Relaxed structures: NbMoRuPt

In NbMoRuPt, every Nb atom was replaced by Ti, Ta or W. Each began in the structure of NbMoRuPt, and the atoms and the lattice relaxed within its symmetry.

NbMoRuPt (Pmmm), relaxed in PBEsol (our DFT code):
{"group": "Pmmm", "cell": {"a": 3.89, "b": 3.928, "c": 3.944}, "sites": [["Mo", "1g", 0, 0.5, 0.5], ["Nb", "1a", 0, 0, 0], ["Pt", "1f", 0.5, 0.5, 0], ["Ru", "1d", 0.5, 0, 0.5]]}

NbMoRuPt (Pmmm), relaxed in r2SCAN+SOC (our DFT code):
{"group": "Pmmm", "cell": {"a": 3.909, "b": 3.949, "c": 3.971}, "sites": [["Mo", "1g", 0, 0.5, 0.5], ["Nb", "1a", 0, 0, 0], ["Pt", "1f", 0.5, 0.5, 0], ["Ru", "1d", 0.5, 0, 0.5]]}

NbMoRuPt (Pmmm), relaxed in OFR2 (VASP):
{"group": "Pmmm", "cell": {"a": 3.895, "b": 3.935, "c": 3.953}, "sites": [["Mo", "1g", 0, 0.5, 0.5], ["Nb", "1a", 0, 0, 0], ["Pt", "1f", 0.5, 0.5, 0], ["Ru", "1d", 0.5, 0, 0.5]]}

TiMoRuPt (Pmmm), relaxed in PBEsol (our DFT code):
{"group": "Pmmm", "cell": {"a": 3.79, "b": 3.815, "c": 4.038}, "sites": [["Mo", "1g", 0, 0.5, 0.5], ["Pt", "1f", 0.5, 0.5, 0], ["Ru", "1d", 0.5, 0, 0.5], ["Ti", "1a", 0, 0, 0]]}

TiMoRuPt (Pmmm), relaxed in r2SCAN+SOC (our DFT code):
{"group": "Pmmm", "cell": {"a": 3.801, "b": 3.83, "c": 4.081}, "sites": [["Mo", "1g", 0, 0.5, 0.5], ["Pt", "1f", 0.5, 0.5, 0], ["Ru", "1d", 0.5, 0, 0.5], ["Ti", "1a", 0, 0, 0]]}

TiMoRuPt (Pmmm), relaxed in OFR2 (VASP):
{"group": "Pmmm", "cell": {"a": 3.794, "b": 3.817, "c": 4.061}, "sites": [["Mo", "1g", 0, 0.5, 0.5], ["Pt", "1f", 0.5, 0.5, 0], ["Ru", "1d", 0.5, 0, 0.5], ["Ti", "1a", 0, 0, 0]]}

TaMoRuPt (Pmmm), relaxed in r2SCAN+SOC (our DFT code):
{"group": "Pmmm", "cell": {"a": 3.903, "b": 3.94, "c": 3.983}, "sites": [["Mo", "1g", 0, 0.5, 0.5], ["Pt", "1f", 0.5, 0.5, 0], ["Ru", "1d", 0.5, 0, 0.5], ["Ta", "1a", 0, 0, 0]]}

TaMoRuPt (Pmmm), relaxed in OFR2 (VASP):
{"group": "Pmmm", "cell": {"a": 3.894, "b": 3.932, "c": 3.964}, "sites": [["Mo", "1g", 0, 0.5, 0.5], ["Pt", "1f", 0.5, 0.5, 0], ["Ru", "1d", 0.5, 0, 0.5], ["Ta", "1a", 0, 0, 0]]}

WMoRuPt (Pmmm), relaxed in r2SCAN+SOC (our DFT code):
{"group": "Pmmm", "cell": {"a": 3.89, "b": 3.897, "c": 3.92}, "sites": [["Mo", "1f", 0.5, 0.5, 0], ["Pt", "1g", 0, 0.5, 0.5], ["Ru", "1d", 0.5, 0, 0.5], ["W", "1a", 0, 0, 0]]}

WMoRuPt (Pmmm), relaxed in OFR2 (VASP):
{"group": "Pmmm", "cell": {"a": 3.878, "b": 3.886, "c": 3.912}, "sites": [["Mo", "1f", 0.5, 0.5, 0], ["Pt", "1g", 0, 0.5, 0.5], ["Ru", "1d", 0.5, 0, 0.5], ["W", "1a", 0, 0, 0]]}

WMoRuPt (Pmmm), held on the lattice of NbMoRuPt, relaxed in r2SCAN (our DFT code):
{"group": "Pmmm", "cell": {"a": 3.909, "b": 3.952, "c": 3.972}, "sites": [["Mo", "1g", 0, 0.5, 0.5], ["Pt", "1f", 0.5, 0.5, 0], ["Ru", "1d", 0.5, 0, 0.5], ["W", "1a", 0, 0, 0]]}

WMoRuPt (Pmmm), held on the lattice of NbMoRuPt, relaxed in PBEsol (our DFT code):
{"group": "Pmmm", "cell": {"a": 3.89, "b": 3.928, "c": 3.944}, "sites": [["Mo", "1g", 0, 0.5, 0.5], ["Pt", "1f", 0.5, 0.5, 0], ["Ru", "1d", 0.5, 0, 0.5], ["W", "1a", 0, 0, 0]]}

WMoRuPt (Pmmm), held on the lattice of NbMoRuPt, relaxed in r2SCAN+SOC (our DFT code):
{"group": "Pmmm", "cell": {"a": 3.909, "b": 3.949, "c": 3.971}, "sites": [["Mo", "1g", 0, 0.5, 0.5], ["Pt", "1f", 0.5, 0.5, 0], ["Ru", "1d", 0.5, 0, 0.5], ["W", "1a", 0, 0, 0]]}

WMoRuPt (Pmmm), held on the lattice of NbMoRuPt, relaxed in OFR2 (VASP):
{"group": "Pmmm", "cell": {"a": 3.895, "b": 3.935, "c": 3.953}, "sites": [["Mo", "1g", 0, 0.5, 0.5], ["Pt", "1f", 0.5, 0.5, 0], ["Ru", "1d", 0.5, 0, 0.5], ["W", "1a", 0, 0, 0]]}
